Relaxed structures: Mg2SnSiAs4

Biaxial strain was applied to Mg2SnSiAs4 in the (100) plane. Positive strain is tensile. The atoms and the rest of the lattice relaxed, so that the only stress is the imposed one.

Mg2SnSiAs4 (I-4), -2% biaxial strain in the (100) plane, relaxed in HSE06 (VASP):
{"group": "C2", "cell": {"a": 8.465, "b": 11.11, "c": 5.865, "beta": 133.82}, "sites": [["As", "4c", 0.2287, 0.6166, 0.4586], ["As", "4c", 0.2301, 0.3833, 0.9959], ["Mg", "2a", 0, 0.0016, 0], ["Mg", "2b", 0, 0.2479, 0.5], ["Si", "2a", 0, 0.4992, 0], ["Sn", "2b", 0, 0.7515, 0.5]]}

Mg2SnSiAs4 (I-4), -2% biaxial strain in the (100) plane, relaxed in PBEsol (VASP):
{"group": "C2", "cell": {"a": 8.492, "b": 11.077, "c": 5.88, "beta": 133.79}, "sites": [["As", "4c", 0.2294, 0.6162, 0.4594], ["As", "4c", 0.2302, 0.3837, 0.9945], ["Mg", "2a", 0, 0.0019, 0], ["Mg", "2b", 0, 0.2476, 0.5], ["Si", "2a", 0, 0.499, 0], ["Sn", "2b", 0, 0.7517, 0.5]]}

Mg2SnSiAs4 (I-4), -2% biaxial strain in the (100) plane, relaxed in r2SCAN (VASP):
{"group": "C2", "cell": {"a": 8.471, "b": 11.123, "c": 5.87, "beta": 133.82}, "sites": [["As", "4c", 0.2297, 0.6164, 0.4593], ["As", "4c", 0.2298, 0.3835, 0.9946], ["Mg", "2a", 0, 0.0015, 0], ["Mg", "2b", 0, 0.248, 0.5], ["Si", "2a", 0, 0.4992, 0], ["Sn", "2b", 0, 0.7515, 0.5]]}

Mg2SnSiAs4 (I-4), -2% biaxial strain in the (100) plane, relaxed in LDA (GPAW):
{"group": "C2", "cell": {"a": 8.402, "b": 10.985, "c": 5.818, "beta": 133.78}, "sites": [["As", "4c", 0.2304, 0.6165, 0.4609], ["As", "4c", 0.2307, 0.3834, 0.9939], ["Mg", "2a", 0, 0.0019, 0], ["Mg", "2b", 0, 0.2476, 0.5], ["Si", "2a", 0, 0.499, 0], ["Sn", "2b", 0, 0.7517, 0.5]]}

Mg2SnSiAs4 (I-4), -1% biaxial strain in the (100) plane, relaxed in HSE06 (VASP):
{"group": "C2", "cell": {"a": 8.464, "b": 11.223, "c": 5.925, "beta": 134.41}, "sites": [["As", "4c", 0.2299, 0.6166, 0.4598], ["As", "4c", 0.23, 0.3833, 0.9974], ["Mg", "2a", 0, 0.0008, 0], ["Mg", "2b", 0, 0.249, 0.5], ["Si", "2a", 0, 0.4996, 0], ["Sn", "2b", 0, 0.7507, 0.5]]}

Mg2SnSiAs4 (I-4), -1% biaxial strain in the (100) plane, relaxed in PBEsol (VASP):
{"group": "C2", "cell": {"a": 8.488, "b": 11.19, "c": 5.94, "beta": 134.39}, "sites": [["As", "4c", 0.2301, 0.3836, 0.9961], ["As", "4c", 0.2308, 0.6163, 0.4608], ["Mg", "2a", 0, 0.0009, 0], ["Mg", "2b", 0, 0.2488, 0.5], ["Si", "2a", 0, 0.4995, 0], ["Sn", "2b", 0, 0.7508, 0.5]]}

Mg2SnSiAs4 (I-4), -1% biaxial strain in the (100) plane, relaxed in r2SCAN (VASP):
{"group": "C2", "cell": {"a": 8.471, "b": 11.236, "c": 5.93, "beta": 134.41}, "sites": [["As", "4c", 0.2297, 0.3835, 0.996], ["As", "4c", 0.231, 0.6164, 0.4605], ["Mg", "2a", 0, 0.0007, 0], ["Mg", "2b", 0, 0.249, 0.5], ["Si", "2a", 0, 0.4996, 0], ["Sn", "2b", 0, 0.7507, 0.5]]}

Mg2SnSiAs4 (I-4), -1% biaxial strain in the (100) plane, relaxed in LDA (GPAW):
{"group": "C2", "cell": {"a": 8.398, "b": 11.097, "c": 5.877, "beta": 134.39}, "sites": [["As", "4c", 0.2306, 0.3834, 0.9957], ["As", "4c", 0.2318, 0.6166, 0.4623], ["Mg", "2a", 0, 0.0009, 0], ["Mg", "2b", 0, 0.2488, 0.5], ["Si", "2a", 0, 0.4995, 0], ["Sn", "2b", 0, 0.7508, 0.5]]}

Mg2SnSiAs4 (I-4), +1% biaxial strain in the (100) plane, relaxed in HSE06 (VASP):
{"group": "C2", "cell": {"a": 8.461, "b": 11.45, "c": 5.922, "beta": 134.4}, "sites": [["As", "4c", 0.2297, 0.3833, 0.4595], ["As", "4c", 0.23, 0.6168, 0.9976], ["Mg", "2a", 0, 0.9993, 0], ["Mg", "2b", 0, 0.7509, 0.5], ["Si", "2a", 0, 0.5004, 0], ["Sn", "2b", 0, 0.2494, 0.5]]}

Mg2SnSiAs4 (I-4), +1% biaxial strain in the (100) plane, relaxed in PBEsol (VASP):
{"group": "C2", "cell": {"a": 8.479, "b": 11.416, "c": 5.933, "beta": 134.38}, "sites": [["As", "4c", 0.23, 0.6165, 0.9962], ["As", "4c", 0.2307, 0.3836, 0.4604], ["Mg", "2a", 0, 0.9991, 0], ["Mg", "2b", 0, 0.751, 0.5], ["Si", "2a", 0, 0.5005, 0], ["Sn", "2b", 0, 0.2493, 0.5]]}

Mg2SnSiAs4 (I-4), +1% biaxial strain in the (100) plane, relaxed in r2SCAN (VASP):
{"group": "C2", "cell": {"a": 8.467, "b": 11.463, "c": 5.927, "beta": 134.4}, "sites": [["As", "4c", 0.2296, 0.6166, 0.9961], ["As", "4c", 0.2308, 0.3835, 0.4602], ["Mg", "2a", 0, 0.9993, 0], ["Mg", "2b", 0, 0.7509, 0.5], ["Si", "2a", 0, 0.5003, 0], ["Sn", "2b", 0, 0.2494, 0.5]]}

Mg2SnSiAs4 (I-4), +1% biaxial strain in the (100) plane, relaxed in LDA (GPAW):
{"group": "C2", "cell": {"a": 8.388, "b": 11.321, "c": 5.869, "beta": 134.38}, "sites": [["As", "4c", 0.2305, 0.6168, 0.9957], ["As", "4c", 0.2316, 0.3833, 0.4619], ["Mg", "2a", 0, 0.9991, 0], ["Mg", "2b", 0, 0.7511, 0.5], ["Si", "2a", 0, 0.5005, 0], ["Sn", "2b", 0, 0.2492, 0.5]]}

Mg2SnSiAs4 (I-4), +2% biaxial strain in the (100) plane, relaxed in HSE06 (VASP):
{"group": "C2", "cell": {"a": 8.457, "b": 11.563, "c": 5.857, "beta": 133.79}, "sites": [["As", "4c", 0.2284, 0.3832, 0.458], ["As", "4c", 0.23, 0.6168, 0.9963], ["Mg", "2a", 0, 0.9986, 0], ["Mg", "2b", 0, 0.7517, 0.5], ["Si", "2a", 0, 0.5007, 0], ["Sn", "2b", 0, 0.2488, 0.5]]}

Mg2SnSiAs4 (I-4), +2% biaxial strain in the (100) plane, relaxed in PBEsol (VASP):
{"group": "C2", "cell": {"a": 8.472, "b": 11.529, "c": 5.864, "beta": 133.75}, "sites": [["As", "4c", 0.2292, 0.3835, 0.4587], ["As", "4c", 0.23, 0.6166, 0.9947], ["Mg", "2a", 0, 0.9983, 0], ["Mg", "2b", 0, 0.752, 0.5], ["Si", "2a", 0, 0.5009, 0], ["Sn", "2b", 0, 0.2486, 0.5]]}

Mg2SnSiAs4 (I-4), +2% biaxial strain in the (100) plane, relaxed in r2SCAN (VASP):
{"group": "C2", "cell": {"a": 8.463, "b": 11.577, "c": 5.862, "beta": 133.79}, "sites": [["As", "4c", 0.2295, 0.3834, 0.4587], ["As", "4c", 0.2297, 0.6166, 0.9949], ["Mg", "2a", 0, 0.9987, 0], ["Mg", "2b", 0, 0.7517, 0.5], ["Si", "2a", 0, 0.5007, 0], ["Sn", "2b", 0, 0.2488, 0.5]]}

Mg2SnSiAs4 (I-4), +2% biaxial strain in the (100) plane, relaxed in LDA (GPAW):
{"group": "C2", "cell": {"a": 8.381, "b": 11.433, "c": 5.8, "beta": 133.74}, "sites": [["As", "4c", 0.2301, 0.3833, 0.4602], ["As", "4c", 0.2305, 0.6168, 0.9942], ["Mg", "2a", 0, 0.9983, 0], ["Mg", "2b", 0, 0.752, 0.5], ["Si", "2a", 0, 0.5009, 0], ["Sn", "2b", 0, 0.2486, 0.5]]}

Mg2SnSiAs4 (I-4), +2% biaxial strain in the (100) plane, other dimensions held, relaxed in HSE06 (VASP):
{"group": "C2", "cell": {"a": 8.549, "b": 11.563, "c": 5.985, "beta": 134.43}, "sites": [["As", "4c", 0.2285, 0.3832, 0.4583], ["As", "4c", 0.2299, 0.6168, 0.999], ["Mg", "2a", 0, 0.9994, 0], ["Mg", "2b", 0, 0.7508, 0.5], ["Si", "2a", 0, 0.5003, 0], ["Sn", "2b", 0, 0.2495, 0.5]]}

Mg2SnSiAs4 (I-4), +2% biaxial strain in the (100) plane, other dimensions held, relaxed in PBEsol (VASP):
{"group": "C2", "cell": {"a": 8.571, "b": 11.529, "c": 6.0, "beta": 134.43}, "sites": [["As", "4c", 0.2295, 0.3835, 0.4592], ["As", "4c", 0.2299, 0.6165, 0.9978], ["Mg", "2a", 0, 0.9993, 0], ["Mg", "2b", 0, 0.7509, 0.5], ["Si", "2a", 0, 0.5004, 0], ["Sn", "2b", 0, 0.2494, 0.5]]}

Mg2SnSiAs4 (I-4), +2% biaxial strain in the (100) plane, other dimensions held, relaxed in r2SCAN (VASP):
{"group": "C2", "cell": {"a": 8.556, "b": 11.577, "c": 5.99, "beta": 134.43}, "sites": [["As", "4c", 0.2295, 0.6166, 0.9974], ["As", "4c", 0.2297, 0.3834, 0.4591], ["Mg", "2a", 0, 0.9995, 0], ["Mg", "2b", 0, 0.7508, 0.5], ["Si", "2a", 0, 0.5003, 0], ["Sn", "2b", 0, 0.2495, 0.5]]}

Mg2SnSiAs4 (I-4), +2% biaxial strain in the (100) plane, other dimensions held, relaxed in LDA (GPAW):
{"group": "C2", "cell": {"a": 8.48, "b": 11.433, "c": 5.936, "beta": 134.43}, "sites": [["As", "4c", 0.2304, 0.6168, 0.9973], ["As", "4c", 0.2304, 0.3832, 0.4607], ["Mg", "2a", 0, 0.9993, 0], ["Mg", "2b", 0, 0.7509, 0.5], ["Si", "2a", 0, 0.5004, 0], ["Sn", "2b", 0, 0.2494, 0.5]]}
